Relaxed structures from a DFT study of Mg on Ti's site in PbTiO3 (P4mm)

They can include metastable forms and reference structures, such as a clean host or a free molecule. Learned potentials proposed many of the starting structures, and made any amorphous part.

A periodic cell (MgO36Pb12Ti11, charge -2), relaxed in r2SCAN:
60
Lattice="7.6846 -3.8423 4.4826 3.8423 7.6846 -4.4826 -3.8423 7.6846 4.4826" pbc="T T T"
Pb 3.873 7.721 -4.34
O 3.829 5.739 -2.813
Ti 5.774 5.762 -2.355
O 1.924 1.92 -0.64
O 1.904 5.758 -0.617
O 5.777 5.783 -0.587
O 1.943 9.607 -0.591
Pb 7.693 3.85 0.085
Pb 0.011 7.671 0.093
Pb 3.921 7.756 0.074
Pb 7.614 7.758 0.075
Pb 0.008 11.547 0.078
Pb 3.92 11.452 0.073
Pb 0.035 3.804 0.157
Pb 3.796 3.81 0.158
O 7.687 1.908 1.642
O -0.01 9.602 1.647
O 1.914 -0.072 1.675
O 5.781 -0.005 1.678
O -0.071 1.918 1.674
O 3.909 1.92 1.682
O 5.787 3.845 1.68
O 9.578 3.831 1.671
O 1.92 3.915 1.681
O 0.002 5.788 1.683
O 3.862 5.779 1.692
O 7.678 5.764 1.661
O 1.917 7.697 1.657
O 5.771 7.664 1.71
O 3.818 9.604 1.709
O 1.91 11.514 1.661
Ti 5.751 1.92 2.135
Ti 9.599 1.916 2.112
Ti 1.939 5.764 2.139
Ti 5.775 5.751 2.14
Ti 9.61 5.776 2.121
Ti 1.903 9.608 2.122
Ti 5.766 9.608 2.063
Mg 1.917 1.916 2.225
O 5.752 9.59 3.843
O 5.766 -1.914 3.897
O 5.753 1.931 3.902
O 1.939 5.746 3.905
O -1.914 5.764 3.896
O 5.788 5.762 3.9
O 1.922 9.604 3.881
O 1.923 1.927 4.209
Pb 3.754 3.755 4.547
Pb -0.048 7.715 4.636
Pb 3.836 7.689 4.558
O 5.762 3.838 6.148
O 3.836 5.761 6.144
O 5.753 7.679 6.123
O 5.748 0.018 6.177
O 3.865 1.927 6.196
O 1.922 3.864 6.2
O 0.015 5.742 6.178
Ti 5.778 1.923 6.621
Ti 5.745 5.748 6.562
Ti 1.921 5.777 6.622

A periodic cell (MgO36Pb12Ti11), relaxed in r2SCAN:
60
Lattice="7.6846 -3.8423 4.4826 3.8423 7.6846 -4.4826 -3.8423 7.6846 4.4826" pbc="T T T"
Pb 3.839 7.72 -4.335
O 3.846 5.804 -2.793
Ti 5.824 5.86 -2.455
O 1.957 1.995 -0.66
O 6.072 6.097 -0.683
O 1.903 5.751 -0.609
O 1.887 9.593 -0.559
Pb 0.036 3.791 0.138
Pb 3.771 3.795 0.098
Pb 7.627 3.847 0.099
Pb 0.057 7.683 0.127
Pb 3.968 7.687 0.078
Pb 3.84 11.545 0.072
Pb 0.011 11.558 0.112
Pb 7.629 7.708 0.297
O 1.937 -0.046 1.455
O 5.754 -0.005 1.55
O 3.934 1.922 1.487
O 7.646 5.833 1.639
O 1.901 7.675 1.648
O 0.005 9.6 1.643
O 3.871 9.576 1.617
O 1.959 11.549 1.642
O -0.077 1.929 1.698
O 7.652 1.889 1.707
O 1.974 3.879 1.657
O 9.525 3.864 1.671
O -0.016 5.72 1.683
O 3.889 5.796 1.677
O 5.797 3.841 1.785
O 5.79 7.666 1.789
Mg 1.99 1.868 2.102
Ti 5.693 1.864 2.119
Ti 9.57 1.917 2.121
Ti 1.953 5.73 2.119
Ti 1.942 9.61 2.06
Ti 5.737 5.72 2.24
Ti 9.616 5.742 2.16
Ti 5.748 9.627 2.166
O 5.441 -1.639 3.825
O 1.999 9.617 3.814
O 5.449 1.641 3.887
O -1.88 5.69 3.91
O 1.964 5.723 3.878
O 5.69 9.644 3.926
O 5.748 5.736 3.996
O 2.338 1.502 4.06
Pb -0.011 7.758 4.445
Pb 3.833 7.708 4.54
Pb 3.781 3.741 4.583
O 0.018 5.753 5.976
O 5.653 0 6.121
O 5.764 7.701 6.132
O 1.903 3.849 6.189
O 5.751 3.819 6.183
O 3.808 5.77 6.223
O 3.844 1.915 6.279
Ti 5.731 5.779 6.547
Ti 5.781 1.934 6.641
Ti 1.874 5.825 6.556

A periodic cell (MgO36Pb12Ti11, charge -1, atomic moments summing to 0.9 μB), relaxed in r2SCAN:
60
Lattice="7.6846 -3.8423 4.4826 3.8423 7.6846 -4.4826 -3.8423 7.6846 4.4826" pbc="T T T"
Pb 3.856 7.732 -4.345
O 3.831 5.752 -2.823
Ti 5.773 5.799 -2.395
O 1.939 1.951 -0.651
O 1.905 5.751 -0.625
O 5.836 5.866 -0.622
O 1.916 9.613 -0.601
Pb 0.043 3.798 0.134
Pb 3.796 3.802 0.135
Pb 7.67 3.852 0.071
Pb 0.011 7.666 0.093
Pb 3.897 7.703 0.065
Pb -0.002 11.547 0.077
Pb 3.846 11.54 0.099
Pb 7.595 7.755 0.174
O 1.925 -0.063 1.596
O 5.77 -0.011 1.649
O 3.917 1.919 1.613
O 7.667 5.792 1.634
O 1.909 7.687 1.639
O -0.001 9.606 1.631
O 3.841 9.591 1.647
O 1.935 11.524 1.626
O -0.067 1.922 1.667
O 7.674 1.905 1.651
O 5.788 3.848 1.699
O 9.563 3.841 1.661
O 1.94 3.9 1.665
O -0.002 5.761 1.667
O 3.864 5.784 1.679
O 5.767 7.669 1.745
Mg 1.939 1.904 2.14
Ti 5.739 1.908 2.128
Ti 9.587 1.914 2.105
Ti 1.939 5.749 2.128
Ti 9.613 5.765 2.116
Ti 1.915 9.602 2.087
Ti 5.755 9.617 2.109
Ti 5.758 5.745 2.162
O 1.949 9.601 3.843
O 5.703 -1.88 3.871
O 5.68 1.876 3.9
O -1.871 5.715 3.893
O 1.939 5.747 3.892
O 5.777 5.744 3.92
O 5.722 9.617 3.877
O 2.083 1.755 4.137
Pb 3.799 3.781 4.556
Pb -0.035 7.735 4.58
Pb 3.828 7.703 4.551
O 5.719 0.014 6.137
O 0.015 5.733 6.102
O 5.753 7.684 6.114
O 3.858 1.927 6.229
O 1.917 3.846 6.159
O 5.769 3.835 6.158
O 3.835 5.754 6.155
Ti 5.784 1.926 6.619
Ti 1.919 5.783 6.594
Ti 5.749 5.763 6.555

A periodic cell (MgO69Pb23Ti22, charge -2), relaxed in r2SCAN:
115
Lattice="-11.5269 3.8423 0 0 -11.5269 4.4826 -3.8423 7.6846 8.9651" pbc="T T T"
Pb -11.481 3.887 0.176
O -3.845 -1.938 1.667
O -9.599 -0.009 1.659
O -5.752 -0.011 1.667
O -1.942 -0.014 1.694
O -11.531 1.893 1.699
O -7.669 1.893 1.692
O -3.843 1.907 1.662
O -9.602 3.775 1.696
Ti -9.606 -1.916 2.119
Ti -5.762 -1.923 2.125
Ti -1.92 -1.926 2.134
Ti -9.597 1.928 2.147
Ti -5.751 1.919 2.133
Ti -1.912 1.92 2.149
O -9.605 -5.761 3.853
O -5.753 -5.76 3.875
O -1.931 -5.757 3.888
O -9.603 -1.907 3.874
O -5.757 -1.915 3.881
O -1.935 -1.935 3.891
O -9.599 1.93 3.914
O -5.744 1.906 3.89
O -1.911 1.919 3.917
O -9.602 5.771 4.224
Pb -3.844 -7.685 4.597
Pb -3.853 -3.842 4.589
Pb -11.528 0.004 4.587
Pb -7.685 0.006 4.585
Pb -3.826 0.004 4.578
Pb -3.84 3.849 4.58
Pb -11.45 3.919 4.554
Pb -7.754 3.919 4.556
Pb -7.729 -7.641 4.658
Pb -11.486 -3.887 4.659
Pb -7.733 -3.885 4.657
O -3.842 -5.751 6.148
O -9.608 0 6.143
O -5.752 0.007 6.149
O -3.848 1.925 6.149
O -5.74 -7.69 6.185
O -1.945 -7.676 6.18
O -11.592 -5.766 6.178
O -7.62 -5.76 6.179
O -9.607 -3.775 6.175
O -5.744 -3.826 6.179
O -1.93 -3.832 6.155
O -11.54 -1.895 6.177
O -7.674 -1.893 6.176
O -3.838 -1.906 6.154
O -11.525 1.918 6.165
O -7.685 1.917 6.161
O -13.45 3.849 6.164
O -9.604 3.815 6.194
O -5.753 3.849 6.163
O -11.552 5.766 6.198
O -7.654 5.767 6.201
O -13.453 7.684 6.16
Ti -9.602 5.765 6.54
Ti -5.776 -5.759 6.632
Ti -1.931 -5.757 6.619
Ti -9.605 -1.931 6.627
Ti -5.759 -1.911 6.617
Ti -1.912 -1.908 6.605
Ti -9.605 1.905 6.614
Ti -5.774 1.934 6.6
Ti -13.461 5.768 6.616
Ti -5.744 5.768 6.626
Mg -9.606 -5.764 6.721
O -9.606 5.756 8.323
O -5.771 -5.757 8.4
O -13.465 -1.903 8.375
O -9.605 -1.93 8.395
O -5.75 -1.9 8.373
O -13.445 1.927 8.366
O -9.605 1.903 8.376
O -5.766 1.922 8.359
O -13.464 5.764 8.377
O -5.75 5.752 8.385
O -13.442 9.588 8.359
Pb -11.452 -3.915 9.036
Pb -7.764 -3.919 9.037
Pb -11.512 3.86 9.044
Pb -7.693 3.853 9.045
Pb -3.862 -3.842 9.065
Pb -11.527 -0.017 9.063
Pb -7.684 -0.014 9.065
Pb -3.85 0.005 9.063
Pb -3.838 3.854 9.073
Pb -11.512 7.684 9.055
Pb -7.683 7.673 9.055
O -3.832 -5.76 10.634
O -11.521 -1.913 10.647
O -3.845 -1.914 10.629
O -13.449 0.003 10.627
O -9.606 0.008 10.637
O -5.766 0.002 10.637
O -11.526 1.925 10.624
O -7.686 1.921 10.632
O -3.847 1.922 10.641
O -13.445 3.847 10.621
O -9.607 3.841 10.625
O -5.774 3.835 10.635
O -11.522 5.762 10.629
O -9.605 -3.813 10.685
O -5.757 -3.842 10.651
O -7.689 -1.91 10.65
Ti -13.434 -1.928 11.086
Ti -9.606 -1.904 11.113
Ti -5.775 -1.93 11.089
Ti -13.448 1.925 11.061
Ti -9.606 1.924 11.085
Ti -5.767 1.921 11.098
O -5.778 -1.926 12.845
O -9.601 -1.913 12.871

A periodic cell (MgO36Pb12Ti11, charge -2), relaxed in HSE06:
60
Lattice="7.6846 -3.8423 4.4826 3.8423 7.6846 -4.4826 -3.8423 7.6846 4.4826" pbc="T T T"
Pb 3.884 7.725 -4.296
O 3.828 5.736 -2.816
Ti 5.776 5.759 -2.349
O 1.922 1.921 -0.672
O 1.906 5.759 -0.653
O 5.774 5.773 -0.621
O 1.935 9.606 -0.625
Pb 7.692 3.848 0.118
Pb 0.011 7.671 0.132
Pb 3.928 7.763 0.094
Pb 7.605 7.763 0.095
Pb 3.925 11.446 0.094
Pb 0.008 11.548 0.115
Pb 0.041 3.797 0.199
Pb 3.79 3.806 0.2
O 7.688 1.909 1.636
O -0.011 9.602 1.646
O 1.917 -0.081 1.67
O 5.782 -0.006 1.677
O -0.081 1.918 1.667
O 3.917 1.921 1.678
O 5.789 3.846 1.68
O 9.577 3.831 1.666
O 1.92 3.924 1.675
O 0 5.788 1.68
O 3.862 5.779 1.691
O 7.676 5.763 1.658
O 1.917 7.699 1.653
O 5.771 7.664 1.704
O 3.818 9.604 1.701
O 1.91 11.513 1.657
Ti 5.753 1.919 2.139
Ti 9.599 1.916 2.116
Ti 1.939 5.768 2.14
Ti 5.775 5.753 2.148
Ti 9.606 5.779 2.127
Ti 1.904 9.609 2.125
Ti 5.767 9.609 2.071
Mg 1.916 1.918 2.239
O 1.918 9.604 3.845
O 5.755 9.591 3.809
O 5.765 -1.915 3.863
O 5.759 1.927 3.867
O -1.912 5.762 3.863
O 1.936 5.753 3.868
O 5.787 5.76 3.868
O 1.922 1.927 4.204
Pb 3.747 3.747 4.566
Pb 3.838 7.691 4.593
Pb -0.058 7.722 4.683
O 5.765 3.84 6.145
O 3.837 5.76 6.142
O 5.753 7.678 6.118
O 5.749 0.021 6.175
O 3.865 1.927 6.189
O 1.924 3.864 6.189
O 0.016 5.743 6.175
Ti 5.778 1.926 6.629
Ti 5.744 5.748 6.573
Ti 1.923 5.776 6.628

A periodic cell (MgO36Pb12Ti11, charge -1, net moment 1 μB), relaxed in HSE06:
60
Lattice="7.6846 -3.8423 4.4826 3.8423 7.6846 -4.4826 -3.8423 7.6846 4.4826" pbc="T T T"
Pb 3.877 7.721 -4.346
O 3.833 5.731 -2.841
Ti 5.76 5.785 -2.346
O 1.928 1.922 -0.671
O 1.964 5.82 -0.653
O 5.736 5.839 -0.617
O 2.004 9.579 -0.63
O 5.564 9.397 -0.361
Pb 7.684 3.84 0.137
Pb 0.039 7.672 0.105
Pb 7.646 7.704 0.117
Pb 3.858 11.493 0.12
Pb 0.015 11.559 0.119
Pb 0.035 3.8 0.172
Pb 3.798 3.814 0.193
Pb 3.93 7.761 0.227
O 1.909 -0.092 1.616
O -0.083 1.923 1.603
O 9.586 3.837 1.646
O 3.866 5.821 1.642
O 1.966 7.708 1.61
O 5.793 -0.01 1.684
O 3.91 1.904 1.688
O 7.692 1.924 1.65
O 1.928 3.924 1.686
O 5.769 3.851 1.685
O 0.008 5.811 1.674
O 7.676 5.766 1.678
O -0.001 9.584 1.652
O 1.912 11.515 1.657
O 5.77 7.672 1.765
O 3.831 9.611 1.75
Mg 1.897 1.896 2.141
Ti 9.613 1.934 2.114
Ti 1.923 5.76 2.135
Ti 9.631 5.762 2.122
Ti 1.906 9.622 2.138
Ti 5.779 9.621 2.138
Ti 5.744 1.916 2.152
Ti 5.784 5.746 2.159
O 5.754 -1.916 3.84
O -1.924 5.734 3.828
O 5.765 1.931 3.877
O 5.74 5.708 3.882
O 1.948 5.779 3.858
O 1.91 9.598 3.855
O 5.781 9.622 3.861
Pb 3.851 3.855 4.621
Pb 3.825 7.707 4.604
Pb -0.044 7.725 4.661
O 5.738 3.84 6.116
O 3.842 5.738 6.116
O 5.756 7.679 6.137
O 5.759 0.012 6.158
O 3.841 1.917 6.151
O 1.922 3.84 6.152
O 0.005 5.739 6.174
Ti 5.77 1.914 6.596
Ti 1.909 5.77 6.608
Ti 5.768 5.766 6.575

A periodic cell (MgO36Pb12Ti11), relaxed in HSE06:
60
Lattice="7.6846 -3.8423 4.4826 3.8423 7.6846 -4.4826 -3.8423 7.6846 4.4826" pbc="T T T"
Pb 3.852 7.71 -4.304
O 3.841 5.803 -2.79
Ti 5.823 5.855 -2.43
O 1.954 1.98 -0.681
O 6.055 6.075 -0.702
O 1.899 5.76 -0.641
O 1.883 9.599 -0.605
Pb 3.782 3.798 0.127
Pb 7.624 3.85 0.124
Pb 3.97 7.682 0.112
Pb 0.006 11.558 0.149
Pb 3.834 11.558 0.111
Pb 0.035 3.8 0.163
Pb 0.05 7.689 0.151
Pb 7.62 7.71 0.352
O 1.939 -0.066 1.451
O 3.958 1.926 1.472
O 5.755 -0.008 1.551
O 1.977 3.89 1.645
O 7.639 5.851 1.608
O 1.903 7.675 1.632
O 0.004 9.601 1.641
O 3.873 9.574 1.611
O 1.961 11.546 1.637
O -0.091 1.936 1.694
O 7.653 1.888 1.699
O 9.513 3.866 1.671
O -0.023 5.716 1.679
O 3.887 5.803 1.676
O 5.801 3.849 1.776
O 5.793 7.669 1.791
Mg 2.011 1.857 2.108
Ti 5.7 1.865 2.134
Ti 9.568 1.917 2.128
Ti 1.95 5.734 2.12
Ti 1.941 9.609 2.063
Ti 5.725 5.721 2.234
Ti 9.614 5.736 2.153
Ti 5.745 9.631 2.18
O 5.43 -1.627 3.801
O 1.968 5.726 3.839
O 1.998 9.611 3.774
O 5.47 1.664 3.858
O -1.884 5.693 3.866
O 5.687 9.64 3.9
O 2.41 1.437 4.04
O 5.744 5.732 3.953
Pb -0.004 7.75 4.473
Pb 3.79 3.75 4.633
Pb 3.828 7.704 4.579
O 0.016 5.748 5.982
O 5.622 0.004 6.088
O 5.764 7.699 6.139
O 1.901 3.846 6.189
O 5.75 3.824 6.179
O 3.807 5.77 6.229
O 3.841 1.917 6.28
Ti 5.779 1.943 6.636
Ti 1.867 5.834 6.579
Ti 5.73 5.783 6.565

A periodic cell (MgO36Pb12Ti11, charge -1, net moment 1 μB), relaxed in DD-RSH-CAM:
60
Lattice="7.6846 -3.8423 4.4826 3.8423 7.6846 -4.4826 -3.8423 7.6846 4.4826" pbc="T T T"
Pb 3.86 7.716 -4.308
O 3.823 5.741 -2.831
Ti 5.754 5.781 -2.384
O 1.911 5.79 -0.673
O 5.783 5.785 -0.67
O 1.91 9.607 -0.651
O 1.937 1.932 -0.648
Pb 7.67 3.851 0.113
Pb 0.002 7.67 0.131
Pb 3.858 7.671 0.135
Pb -0.011 11.525 0.121
Pb 0.026 3.821 0.177
Pb 3.815 3.811 0.177
Pb 7.658 7.703 0.194
Pb 3.833 11.554 0.156
O 1.927 -0.087 1.608
O -0.092 1.924 1.633
O 3.942 1.924 1.618
O 7.679 1.905 1.642
O 1.932 3.929 1.635
O 7.671 5.796 1.621
O 1.918 7.686 1.633
O 1.935 11.515 1.602
O 5.778 -0.017 1.671
O 9.564 3.837 1.656
O 5.796 3.86 1.685
O -0.01 5.771 1.675
O 3.863 5.79 1.684
O 5.772 7.677 1.713
O -0.005 9.608 1.655
O 3.84 9.594 1.66
Mg 1.932 1.916 2.057
Ti 5.756 1.921 2.139
Ti 9.59 1.921 2.108
Ti 1.924 5.748 2.134
Ti 5.762 5.756 2.146
Ti 9.614 5.757 2.114
Ti 1.923 9.598 2.094
Ti 5.759 9.614 2.12
O 5.708 -1.901 3.826
O -1.878 5.697 3.839
O 1.956 9.605 3.795
O 5.731 9.604 3.835
O 5.748 1.929 3.856
O 1.931 5.747 3.851
O 5.781 5.746 3.858
O 1.986 1.862 4.076
Pb 3.842 3.833 4.634
Pb -0.017 7.724 4.646
Pb 3.83 7.696 4.611
O 5.718 0.015 6.118
O 0.013 5.715 6.109
O 5.749 7.675 6.143
O 3.853 1.929 6.206
O 1.926 3.843 6.169
O 5.762 3.844 6.167
O 3.846 5.746 6.165
Ti 5.772 1.92 6.617
Ti 1.919 5.773 6.607
Ti 5.762 5.766 6.602

A periodic cell (MgO36Pb12Ti11, charge -2), relaxed in DD-RSH-CAM:
60
Lattice="7.6846 -3.8423 4.4826 3.8423 7.6846 -4.4826 -3.8423 7.6846 4.4826" pbc="T T T"
Pb 3.881 7.725 -4.282
O 3.829 5.737 -2.817
Ti 5.778 5.748 -2.351
O 1.919 1.92 -0.689
O 1.906 5.759 -0.668
O 5.778 5.775 -0.637
O 1.933 9.606 -0.639
Pb 7.693 3.851 0.134
Pb 0.006 7.67 0.147
Pb 3.927 7.76 0.114
Pb 7.612 7.761 0.116
Pb 0.006 11.548 0.129
Pb 3.924 11.453 0.111
Pb 0.036 3.799 0.213
Pb 3.793 3.807 0.214
O 7.692 1.908 1.633
O -0.011 9.603 1.645
O 1.918 -0.091 1.672
O 5.782 -0.004 1.682
O -0.09 1.918 1.671
O 3.927 1.92 1.681
O 5.788 3.844 1.685
O 9.579 3.831 1.667
O 1.921 3.934 1.676
O 0 5.787 1.683
O 3.861 5.774 1.695
O 7.672 5.76 1.658
O 1.912 7.701 1.653
O 5.771 7.662 1.693
O 3.815 9.605 1.688
O 1.908 11.509 1.655
Ti 5.763 1.919 2.141
Ti 9.601 1.915 2.114
Ti 1.939 5.778 2.142
Ti 5.773 5.753 2.144
Ti 9.596 5.779 2.126
Ti 1.903 9.608 2.124
Ti 5.766 9.609 2.055
Mg 1.917 1.918 2.256
O 5.764 -1.917 3.848
O -1.914 5.763 3.848
O 1.922 9.605 3.831
O 5.75 9.589 3.78
O 5.756 1.929 3.855
O 1.939 5.751 3.856
O 5.787 5.762 3.852
O 1.924 1.927 4.219
Pb 3.75 3.749 4.586
Pb 3.835 7.685 4.608
Pb -0.052 7.719 4.694
O 5.769 3.84 6.149
O 3.838 5.764 6.146
O 5.753 7.679 6.115
O 5.754 0.02 6.181
O 3.867 1.927 6.179
O 1.924 3.866 6.178
O 0.016 5.749 6.179
Ti 5.777 1.926 6.626
Ti 5.743 5.747 6.567
Ti 1.924 5.775 6.626

A periodic cell (MgO36Pb12Ti11), relaxed in DD-RSH-CAM:
60
Lattice="7.6846 -3.8423 4.4826 3.8423 7.6846 -4.4826 -3.8423 7.6846 4.4826" pbc="T T T"
Pb 3.86 7.711 -4.291
O 3.84 5.802 -2.794
Ti 5.822 5.848 -2.425
O 1.962 1.976 -0.693
O 1.898 5.762 -0.654
O 6.04 6.057 -0.713
O 1.873 9.602 -0.625
Pb 7.626 3.845 0.144
Pb 3.968 7.677 0.134
Pb 3.83 11.568 0.124
Pb 0.047 3.794 0.183
Pb 3.775 3.789 0.151
Pb 0.052 7.696 0.158
Pb 0.004 11.558 0.156
Pb 7.616 7.707 0.357
O 1.94 -0.074 1.46
O 3.964 1.923 1.482
O 5.753 -0.008 1.563
O 1.977 3.893 1.647
O 7.636 5.861 1.595
O 1.904 7.674 1.624
O 0.005 9.604 1.636
O 3.874 9.575 1.615
O 1.962 11.543 1.632
O -0.102 1.934 1.692
O 7.655 1.888 1.695
O 9.513 3.865 1.676
O -0.027 5.716 1.676
O 3.884 5.806 1.685
O 5.802 3.854 1.773
O 5.795 7.672 1.784
Mg 2.025 1.845 2.124
Ti 5.71 1.87 2.138
Ti 9.569 1.918 2.128
Ti 1.943 5.736 2.118
Ti 9.608 5.735 2.144
Ti 1.941 9.606 2.058
Ti 5.724 5.725 2.227
Ti 5.744 9.634 2.184
O 5.425 -1.624 3.789
O 5.489 1.682 3.848
O -1.881 5.691 3.844
O 1.956 5.733 3.824
O 1.994 9.607 3.756
O 5.748 5.737 3.936
O 5.687 9.637 3.889
O 2.439 1.406 4.037
Pb -0.006 7.754 4.487
Pb 3.823 7.706 4.595
Pb 3.795 3.766 4.659
O 0.016 5.747 5.991
O 5.61 0.008 6.071
O 5.766 7.697 6.143
O 1.9 3.847 6.192
O 5.747 3.826 6.172
O 3.809 5.773 6.223
O 3.837 1.917 6.27
Ti 5.775 1.946 6.627
Ti 1.866 5.837 6.582
Ti 5.732 5.782 6.566

A periodic cell (MgO36Pb12Ti11, charge -1, net moment 1 μB), relaxed in HSE06:
60
Lattice="7.6846 -3.8423 4.4826 3.8423 7.6846 -4.4826 -3.8423 7.6846 4.4826" pbc="T T T"
Pb 3.856 7.714 -4.329
O 3.826 5.74 -2.828
Ti 5.757 5.781 -2.378
O 1.914 5.789 -0.661
O 5.792 5.792 -0.652
O 1.937 1.933 -0.633
O 1.915 9.61 -0.64
Pb 7.671 3.847 0.098
Pb 0.006 7.672 0.117
Pb 3.868 7.692 0.116
Pb -0.006 11.525 0.102
Pb 3.856 11.527 0.144
Pb 0.028 3.822 0.153
Pb 3.818 3.816 0.164
Pb 7.638 7.728 0.19
O 1.927 -0.085 1.608
O -0.087 1.924 1.633
O 3.936 1.921 1.617
O 7.677 1.902 1.64
O 1.93 3.924 1.636
O 7.67 5.802 1.611
O 1.917 7.685 1.634
O 1.94 11.514 1.602
O 5.773 -0.015 1.669
O 9.565 3.838 1.656
O 5.796 3.858 1.684
O -0.007 5.77 1.671
O 3.862 5.79 1.679
O 5.767 7.676 1.718
O -0.007 9.609 1.657
O 3.84 9.593 1.671
Mg 1.931 1.915 2.07
Ti 5.752 1.922 2.142
Ti 9.59 1.92 2.106
Ti 1.927 5.747 2.139
Ti 5.76 5.757 2.147
Ti 9.614 5.758 2.115
Ti 1.923 9.596 2.096
Ti 5.76 9.613 2.119
O 5.699 -1.886 3.843
O 1.952 9.606 3.812
O 5.731 9.599 3.847
O 5.741 1.926 3.87
O -1.872 5.694 3.854
O 1.931 5.741 3.866
O 5.779 5.744 3.871
O 1.991 1.859 4.09
Pb 3.823 3.819 4.614
Pb -0.016 7.718 4.622
Pb 3.828 7.692 4.594
O 5.716 0.016 6.11
O 0.013 5.712 6.105
O 5.75 7.674 6.138
O 3.855 1.933 6.213
O 1.925 3.845 6.178
O 5.765 3.844 6.166
O 3.845 5.748 6.163
Ti 5.774 1.921 6.619
Ti 1.92 5.774 6.609
Ti 5.76 5.765 6.607

A periodic cell (MgO36Pb12Ti11, charge -1, net moment 1 μB), relaxed in HSE06:
60
Lattice="7.6846 -3.8423 4.4826 3.8423 7.6846 -4.4826 -3.8423 7.6846 4.4826" pbc="T T T"
Pb 3.867 7.719 -4.307
O 3.826 5.752 -2.811
Ti 5.767 5.789 -2.372
O 1.929 1.931 -0.654
O 1.917 5.773 -0.647
O 5.803 5.84 -0.641
O 1.904 9.625 -0.63
Pb 7.676 3.866 0.119
Pb 0.011 7.68 0.124
Pb 3.879 7.696 0.115
Pb -0.005 11.538 0.12
Pb 3.838 11.543 0.144
Pb 0.029 3.808 0.171
Pb 3.804 3.809 0.177
Pb 7.591 7.784 0.238
O 1.925 -0.083 1.601
O 3.938 1.918 1.609
O 7.658 5.814 1.612
O 1.915 7.692 1.641
O 1.931 11.522 1.634
O 5.779 -0.014 1.66
O -0.084 1.932 1.671
O 7.679 1.904 1.662
O 1.941 3.916 1.667
O 5.794 3.853 1.701
O 9.553 3.851 1.677
O -0.005 5.769 1.678
O 3.865 5.792 1.684
O 0 9.602 1.651
O 3.843 9.604 1.657
O 5.762 7.678 1.759
Mg 1.948 1.901 2.124
Ti 5.744 1.913 2.148
Ti 9.589 1.925 2.119
Ti 1.932 5.748 2.14
Ti 9.609 5.768 2.125
Ti 1.921 9.603 2.109
Ti 5.751 9.623 2.138
Ti 5.758 5.75 2.161
O 5.714 -1.887 3.845
O 1.953 9.604 3.822
O 5.693 1.894 3.879
O -1.882 5.721 3.862
O 5.783 5.74 3.882
O 1.94 5.752 3.867
O 5.729 9.623 3.861
O 2.126 1.725 4.115
Pb 3.818 3.8 4.607
Pb -0.021 7.722 4.623
Pb 3.821 7.698 4.606
O 5.706 0.025 6.114
O 0.014 5.723 6.121
O 5.758 7.682 6.139
O 3.853 1.934 6.244
O 1.92 3.844 6.159
O 5.772 3.838 6.157
O 3.845 5.752 6.16
Ti 5.78 1.932 6.63
Ti 1.918 5.778 6.613
Ti 5.753 5.768 6.589

A periodic cell (MgO36Pb12Ti11, charge -1, net moment 1 μB), relaxed in DD-RSH-CAM:
60
Lattice="7.6846 -3.8423 4.4826 3.8423 7.6846 -4.4826 -3.8423 7.6846 4.4826" pbc="T T T"
Pb 3.867 7.716 -4.3
O 3.822 5.731 -2.81
Ti 5.757 5.775 -2.346
O 1.921 1.913 -0.651
O 1.932 5.814 -0.65
O 5.766 5.777 -0.632
O 1.939 9.602 -0.629
Pb 7.684 3.837 0.142
Pb 0.012 7.671 0.125
Pb 7.689 7.68 0.147
Pb -0.001 11.549 0.134
Pb 3.839 11.528 0.137
Pb 0.029 3.809 0.188
Pb 3.821 3.816 0.193
Pb 3.856 7.684 0.19
O 1.918 -0.092 1.641
O -0.087 1.922 1.638
O 3.935 1.917 1.644
O 1.928 3.936 1.648
O 1.942 7.694 1.621
O 1.917 11.519 1.643
O 5.79 -0.016 1.684
O 7.687 1.914 1.652
O 9.578 3.832 1.675
O 5.779 3.856 1.684
O -0.009 5.801 1.683
O 3.863 5.804 1.657
O 7.679 5.772 1.668
O 5.769 7.674 1.716
O -0.011 9.591 1.67
O 3.836 9.604 1.698
Mg 1.921 1.918 2.067
Ti 5.755 1.921 2.148
Ti 9.602 1.931 2.127
Ti 1.918 5.754 2.133
Ti 5.774 5.759 2.146
Ti 9.619 5.759 2.137
Ti 1.923 9.611 2.112
Ti 5.772 9.614 2.12
O 5.744 -1.918 3.834
O -1.924 5.732 3.827
O 1.944 5.764 3.848
O 1.943 9.596 3.816
O 5.769 9.605 3.836
O 5.759 1.936 3.865
O 5.738 5.726 3.859
O 1.902 1.898 4.093
Pb 3.822 7.695 4.619
Pb 3.86 3.861 4.659
Pb -0.029 7.719 4.672
O 5.735 3.846 6.126
O 3.844 5.733 6.124
O 5.745 0.012 6.152
O 3.846 1.921 6.173
O 1.919 3.845 6.174
O 0.01 5.733 6.158
O 5.747 7.675 6.16
Ti 5.762 1.912 6.606
Ti 1.91 5.763 6.612
Ti 5.77 5.771 6.6
